Computed properties of MgAl2Se4 (Aem2)

This crystal was modelled from MgAl2Se4 (I-4) by rearranging the Mg and Al atoms into a pattern of space group Aem2.

How was it computed?
We optimised the atoms and lattice with plane-wave HSE06 in VASP, keeping the symmetry. For comparison we relaxed it with r2SCAN (VASP) and the machine-learned potential MACE-MPA-0.

Computing times, on virtual CPUs of a shared AMD EPYC server
Method | k-points | One run
HSE06 (VASP) | 3×3×2 | 7.2 min on 8 CPUs
r2SCAN (VASP) | 4×4×3 | 4.4 min on 1 CPU
MS-PBEl (VASP) | 4×4×3 | 3.2 min on 1 CPU
TPSS (VASP) | 4×4×3 | 5.4 min on 1 CPU
r2SCAN0 (VASP) | 2×2×2 | 2.1 min on 4 CPUs
HSE06+BSE (VASP) | 4×4×3 | 19 min on 16 CPUs
MACE-MPA-0 | n/a | under 1 s on 1 CPU
One run is the wall time to compute the 14-atom cell from scratch, at fixed geometry with those k-points, plus any analysis of its bands, orbitals and charges, which differs between methods. Semilocal runs correct the energies, forces and stresses of HSE06 (VASP) for a coarse k-mesh, and a single run's time leaves them out. The time of a method with +BSE in its name includes its semilocal bands and screening, but not the run whose gap it borrows.

The HSE06 k-mesh is coarse, which can put its gap about 0.05 eV off.

What does the calculation predict?
Property | HSE06 | r2SCAN | MACE-MPA-0
Band gap (eV) | 3.19 | 2.76 | n/a
Formation energy (eV/atom) | −1.126 | −1.151 | −0.984
Volume per atom (Å³) | 25.51 | 25.46 | 26.12
Bulk modulus (GPa) | n/a | n/a | 36

In HSE06 the gap is indirect; the valence edge is mainly Se p; the conduction edge is mainly Se s and Al s. r2SCAN0 typically makes a semiconductor's gap 0.7 eV too wide. The hybrid r2SCAN0 in the program VASP disagrees on the band gap, giving 4.20 eV. Excitons were added by the Bethe-Salpeter equation (HSE06+BSE, in VASP), on r2SCAN bands moved rigidly to the gap of HSE06. The equation's k-mesh and limited bands can put its refractive index 5% off, or 10% near the absorption edge. HSE06's gap is often 1 to 3 eV too narrow in a wide-gap crystal, and about 1 eV in a thin film, which puts the excitons too low by as much, and an index up to 15% too high. In HSE06+BSE, the mean refractive index at 589 nm is 2.57.

What is known of its stability?
At 0 K, MACE-MPA-0 finds no imaginary vibration in a supercell of 56 atoms. In HSE06 another ordering, of space group I-4, lies 20 meV/atom lower.

Where are the atoms?
data_MgAl2Se4
_symmetry_space_group_name_H-M 'Aem2'
_symmetry_Int_Tables_number 39
_cell_length_a 8.174
_cell_length_b 8.011
_cell_length_c 10.908
_cell_angle_alpha 90
_cell_angle_beta 90
_cell_angle_gamma 90
loop_
_atom_site_label
_atom_site_fract_x
_atom_site_fract_y
_atom_site_fract_z
Mg1 0 0 0.0053
Al1 0.5 0 0.492
Al2 0.7435 0.25 0.2492
Se1 0.0053 0.25 0.6463
Se2 0.4965 0.25 0.1228
Se3 0.2624 0.0023 0.3672